Relaxed structures: SnTe

In a sheet of SnTe, every Sn atom was replaced by Ge or Pb. Each began in the structure of SnTe, and the atoms and the in-plane lattice relaxed within its symmetry.

A sheet of GeTe, relaxed in LDA (VASP):
4
Lattice="4.1372 0 0 0 4.2376 0 0 0 15.9578" pbc="T T F"
Te 3.103 1.967 6.471
Ge 1.034 3.857 6.8
Ge 3.103 1.739 9.158
Te 1.034 4.086 9.487

A sheet of PbTe, relaxed in LDA (VASP):
4
Lattice="4.5119 0 0 0 4.5112 0 0 0 16.2086" pbc="T T F"
Te 3.384 1.972 6.452
Pb 1.128 4.228 6.778
Pb 3.384 1.972 9.431
Te 1.128 4.228 9.757

A sheet of PbTe, held on the lattice of SnTe, relaxed in LDA (VASP):
4
Lattice="4.4332 0 0 0 4.4363 0 0 0 16.0203" pbc="T T F"
Te 3.325 1.94 6.305
Pb 1.108 4.158 6.713
Pb 3.325 1.94 9.307
Te 1.108 4.158 9.715
